Trigonal BaSrZn2SiGe from first principles

BaSrZn2SiGe was built from BaSrZn2SiSn (P3m1) by replacing Sn by Ge.

r2SCAN: meta-GGA DFT (our DFT code), gave the structure
PBEsol: plane-wave DFT (our DFT code), relaxed for itself

Computing times, on virtual CPUs of a shared AMD EPYC server
Method | k-points | One run
r2SCAN (our DFT code) | 9×9×4 | 47 s on 1 CPU
PBEsol (our DFT code) | 9×9×4 | 41 s on 1 CPU
r2SCAN+SOC (our DFT code) | 9×9×4 | 1.9 min on 1 CPU
HSE06 (our DFT code) | 7×7×3 | 65 s on 2 CPUs
One run is the wall time to compute the 6-atom cell from scratch, at fixed geometry with those k-points, plus any analysis of its bands, orbitals and charges, which differs between methods.

The plasma energy is the unscreened one, from the bands' slopes on the Fermi surface, which was sampled on a fine grid of its own, and not on the k-mesh. It is not the plasmon's energy, which is shifted by transitions between bands. Among metals that have been measured, Drude fits to optical data mostly come within 10% of such values for simple and noble metals. They are up to about 40% lower for transition metals and their compounds, and lower still for strongly correlated ones. The mean over directions is a root mean square, and can be far from the value in any one direction: here the values in the basal plane and along c differ by a factor of up to 2.4. The resistivity is only the part that phonons cause in a perfect, ordered crystal, by the Boltzmann equation with harmonic phonons and no thermal expansion. In tests, half of 74 compounds measured 1.1 to 2 times r2SCAN's value, or 1.2 to 2.1 times PBEsol's, in part from their defects. A quarter measured more, carbides often several times as much, and a few about a third less than was computed. The mean over directions is the inverse of the mean conductivity, and is near a polycrystal's value.

The crystal is trigonal, P3m1 (No. 156), with a = 4.344 Å, c = 9.421 Å. Its sites are Si 1c (2/3, 1/3, 0.249); Zn 1b (1/3, 2/3, 0.251), 1c (2/3, 1/3, 0.725); Sr 1a (0, 0, 0.487); Ge 1b (1/3, 2/3, 0.727); Ba 1a (0, 0, 0.990).

At 0 K, r2SCAN finds no imaginary vibration in a supercell of 108 atoms.

Property | Method and value
Formation energy (eV/atom) | r2SCAN gives −0.551, PBEsol gives −0.479
Volume per atom (Å³) | r2SCAN gives 25.65, PBEsol gives 24.81
Resistivity from phonons at 300 K (mean over directions), in μΩ cm | PBEsol gives 64.2
Drude plasma energy (mean over directions), in eV | r2SCAN gives 1.89, PBEsol gives 2.27

It has no band gap in r2SCAN. It has none in HSE06 either. VdW-DF2 in the program VASP disagrees on the volume per atom, giving 28.12 Å³.